Relaxed structures: Cs2KMoF6

One point defect at a time was put into Cs2KMoF6: F vacancy; Cs vacancy; Cs interstitial. The perfect cell has 30 atoms. Its lattice was held, and the atoms relaxed.

Cs2KMoF6 (Fm-3m), spin-polarized, relaxed in r2SCAN:
{"group": "Fm-3m", "cell": {"a": 9.203}, "sites": [["Cs", "8c", 0.25, 0.25, 0.25], ["F", "24e", 0, 0, 0.2764], ["K", "4a", 0, 0, 0], ["Mo", "4b", 0, 0, 0.5]]}

A neutral F vacancy in Cs2KMoF6 (Fm-3m), 30-atom cell, spin-polarized, relaxed in r2SCAN:
29
Lattice="0 -4.6013 -4.6013 0 -4.6013 4.6013 -13.8038 4.6013 0" pbc="T T T"
F -4.568 -4.601 -2.545
F -9.29 0 -2.534
Cs -11.466 -2.301 -2.301
Cs -6.929 -2.301 -2.301
Cs -2.307 -2.301 -2.301
F -13.762 0 -2.062
F -4.568 -7.147 0
K -13.768 -4.601 0
Mo -9.353 -4.601 0
F -7.162 -4.601 0
K -4.624 -4.601 0
F -2.032 -4.601 0
F -9.29 -2.534 0
F -13.762 -2.062 0
F -4.568 -2.056 0
Mo -13.777 0 0
F -11.725 0 0
K -9.18 0 0
F -6.629 0 0
Mo -4.57 0 0
F -2.504 0 0
F -13.762 2.062 0
F -9.29 2.534 0
F -13.762 0 2.062
Cs -11.466 -2.301 2.301
Cs -6.929 -2.301 2.301
Cs -2.307 -2.301 2.301
F -4.568 -4.601 2.545
F -9.29 0 2.534

A neutral F vacancy in Cs2KMoF6 (Fm-3m), 30-atom cell, spin-polarized, relaxed in PBEsol:
29
Lattice="0 -4.5757 -4.5757 0 -4.5757 4.5757 -13.7271 4.5757 0" pbc="T T T"
F -4.545 -4.576 -2.53
F -9.235 0 -2.523
Cs -11.404 -2.288 -2.288
Cs -6.883 -2.288 -2.288
Cs -2.29 -2.288 -2.288
F -13.689 0 -2.051
F -4.545 -7.106 0
K -13.681 -4.576 0
Mo -9.298 -4.576 0
F -7.128 -4.576 0
K -4.598 -4.576 0
F -2.024 -4.576 0
F -9.235 -2.523 0
F -13.689 -2.051 0
F -4.545 -2.046 0
Mo -13.702 0 0
F -11.661 0 0
K -9.135 0 0
F -6.595 0 0
Mo -4.545 0 0
F -2.49 0 0
F -13.689 2.051 0
F -9.235 2.523 0
F -13.689 0 2.051
Cs -11.404 -2.288 2.288
Cs -6.883 -2.288 2.288
Cs -2.29 -2.288 2.288
F -4.545 -4.576 2.53
F -9.235 0 2.523

A neutral Cs vacancy in Cs2KMoF6 (Fm-3m), 30-atom cell, spin-polarized, relaxed in r2SCAN:
{"group": "I-4m2", "cell": {"a": 6.507, "c": 27.608}, "sites": [["Cs", "2c", 0, 0.5, 0.25], ["Cs", "4f", 0, 0.5, 0.0813], ["Cs", "4f", 0, 0.5, 0.5853], ["F", "4e", 0, 0, 0.0745], ["F", "4e", 0, 0, 0.2639], ["F", "4e", 0, 0, 0.4085], ["F", "8g", 0.223, 0.223, 0], ["F", "16j", 0.2093, 0.2289, 0.3379], ["K", "2b", 0, 0, 0.5], ["K", "4e", 0, 0, 0.171], ["Mo", "2a", 0, 0, 0], ["Mo", "4e", 0, 0, 0.3355]]}

A neutral Cs vacancy in Cs2KMoF6 (Fm-3m), 30-atom cell, spin-polarized, relaxed in PBEsol:
{"group": "I-4m2", "cell": {"a": 6.471, "c": 27.454}, "sites": [["Cs", "2a", 0, 0, 0], ["Cs", "4e", 0, 0, 0.1678], ["Cs", "4e", 0, 0, 0.3369], ["F", "4f", 0, 0.5, 0.014], ["F", "4f", 0, 0.5, 0.1593], ["F", "4f", 0, 0.5, 0.676], ["F", "8h", 0.2221, 0.2779, 0.75], ["F", "16j", 0.2103, 0.2702, 0.0883], ["K", "2c", 0, 0.5, 0.25], ["K", "4f", 0, 0.5, 0.5783], ["Mo", "2d", 0, 0.5, 0.75], ["Mo", "4f", 0, 0.5, 0.086]]}

A neutral Cs interstitial in Cs2KMoF6 (Fm-3m), 30-atom cell, spin-polarized, relaxed in r2SCAN:
{"group": "C2/m", "cell": {"a": 9.203, "b": 9.203, "c": 14.551, "beta": 108.43}, "sites": [["Cs", "2c", 0, 0, 0.5], ["Cs", "4h", 0, 0.3264, 0.5], ["Cs", "8j", 0.1732, 0.251, 0.8388], ["F", "4g", 0, 0.2765, 0], ["F", "4i", 0.0651, 0.5, 0.1475], ["F", "4i", 0.0827, 0, 0.6993], ["F", "4i", 0.083, 0, 0.1778], ["F", "4i", 0.1137, 0.5, 0.6725], ["F", "4i", 0.2247, 0.5, 0.0026], ["F", "4i", 0.2332, 0.5, 0.5174], ["F", "8j", 0.1624, 0.2251, 0.3333], ["K", "2a", 0, 0, 0], ["K", "4i", 0.1555, 0.5, 0.3216], ["Mo", "2b", 0, 0.5, 0], ["Mo", "4i", 0.1572, 0, 0.3261]]}

A neutral Cs interstitial in Cs2KMoF6 (Fm-3m), 30-atom cell, spin-polarized, relaxed in PBEsol:
{"group": "C2/m", "cell": {"a": 9.151, "b": 9.151, "c": 14.47, "beta": 108.43}, "sites": [["Cs", "2c", 0, 0, 0.5], ["Cs", "4h", 0, 0.3266, 0.5], ["Cs", "8j", 0.1731, 0.2506, 0.8385], ["F", "4g", 0, 0.2764, 0], ["F", "4i", 0.0654, 0.5, 0.1475], ["F", "4i", 0.082, 0, 0.6989], ["F", "4i", 0.0832, 0, 0.1789], ["F", "4i", 0.1133, 0.5, 0.6714], ["F", "4i", 0.2243, 0.5, 0.0015], ["F", "4i", 0.2326, 0.5, 0.5167], ["F", "8j", 0.1623, 0.2249, 0.3325], ["K", "2a", 0, 0, 0], ["K", "4i", 0.1555, 0.5, 0.3214], ["Mo", "2b", 0, 0.5, 0], ["Mo", "4i", 0.1574, 0, 0.3271]]}
